Relaxed structures: MoSSe

Sheets with different numbers of (0001) layers were taken from layered MoSSe, stacked as in the bulk. Indices refer to the conventional cell of the ordered crystal (R3m). Each sheet stands free in vacuum, and its atoms and in-plane lattice relaxed.

A sheet of MoSSe (R3m), 4 layers, relaxed in PBE+D3(BJ) (VASP):
12
Lattice="3.2158 0 0 -1.6079 2.785 0 0 0 34.6273" pbc="T T F"
Se 0 1.857 6.441
Mo 0 0 8.153
S 0 1.857 9.683
Se 1.608 0.928 12.613
Mo 0 1.857 14.324
S 1.608 0.928 15.852
Se 0 0 18.781
Mo 1.608 0.928 20.491
S 0 0 22.02
Se 0 1.857 24.942
Mo 0 0 26.652
S 0 1.857 28.185
